Relaxed structures: MnB2

In MnB2, a fraction x of the Mn atoms was replaced by W. Every composition used one cell of 12 atoms with 4 of these sites, and the atoms and the lattice relaxed.

MnB2 (C2/m), relaxed in r2SCAN (VASP):
{"group": "C2/m", "cell": {"a": 5.075, "b": 2.93, "c": 6.293, "beta": 105.6}, "sites": [["B", "4i", 0.1705, 0.5, 0.0117], ["B", "4i", 0.1851, 0, 0.5551], ["Mn", "4i", 0.0724, 0, 0.2175]]}

MnB2 (C2/m), relaxed in PBEsol (GPAW):
{"group": "C2/m", "cell": {"a": 5.07, "b": 2.928, "c": 6.297, "beta": 105.57}, "sites": [["B", "4i", 0.1704, 0.5, 0.0114], ["B", "4i", 0.1853, 0, 0.5558], ["Mn", "4i", 0.0728, 0, 0.2184]]}

MnWB4 (P21/m), spin-polarized, relaxed in r2SCAN (VASP):
{"group": "P2_1/m", "cell": {"a": 5.154, "b": 2.968, "c": 7.135, "beta": 104.43}, "sites": [["B", "2e", 0.067, 0.25, 0.4567], ["B", "2e", 0.0793, 0.75, 0.0005], ["B", "2e", 0.4133, 0.75, 0.9949], ["B", "2e", 0.4314, 0.25, 0.5426], ["Mn", "2e", 0.167, 0.25, 0.763], ["W", "2e", 0.3307, 0.25, 0.2256]]}

MnWB4 (P21/m), spin-polarized, relaxed in PBEsol (GPAW):
{"group": "P2_1/m", "cell": {"a": 5.082, "b": 2.962, "c": 6.902, "beta": 104.09}, "sites": [["B", "2e", 0.0625, 0.25, 0.4536], ["B", "2e", 0.0807, 0.75, 0.992], ["B", "2e", 0.4171, 0.75, 0.9979], ["B", "2e", 0.4297, 0.25, 0.5499], ["Mn", "2e", 0.1642, 0.25, 0.7674], ["W", "2e", 0.3219, 0.25, 0.2254]]}

MnW3B8 (Pm), spin-polarized, relaxed in PBEsol (GPAW):
{"group": "Pm", "cell": {"a": 5.144, "b": 2.986, "c": 7.04, "beta": 104.16}, "sites": [["B", "1a", 0.1817, 0, 0.5459], ["B", "1a", 0.3371, 0, 0.0054], ["B", "1a", 0.6681, 0, 0.0129], ["B", "1a", 0.8097, 0, 0.4451], ["B", "1b", 0.172, 0.5, 0.0062], ["B", "1b", 0.319, 0.5, 0.4504], ["B", "1b", 0.6799, 0.5, 0.5373], ["B", "1b", 0.8312, 0.5, 0.0014], ["Mn", "1b", 0.5787, 0.5, 0.2264], ["W", "1a", 0.0758, 0, 0.2272], ["W", "1a", 0.9189, 0, 0.7684], ["W", "1b", 0.428, 0.5, 0.7734]]}

WB2 (C2/m), relaxed in r2SCAN (VASP):
{"group": "C2/m", "cell": {"a": 5.219, "b": 3.01, "c": 7.202, "beta": 103.96}, "sites": [["B", "4i", 0.1681, 0.5, 0.0041], ["B", "4i", 0.1815, 0, 0.5456], ["W", "4i", 0.0763, 0, 0.2285]]}

WB2 (C2/m), relaxed in PBEsol (GPAW):
{"group": "C2/m", "cell": {"a": 5.198, "b": 2.997, "c": 7.187, "beta": 103.94}, "sites": [["B", "4i", 0.1681, 0.5, 0.0042], ["B", "4i", 0.1816, 0, 0.5459], ["W", "4i", 0.0763, 0, 0.2285]]}
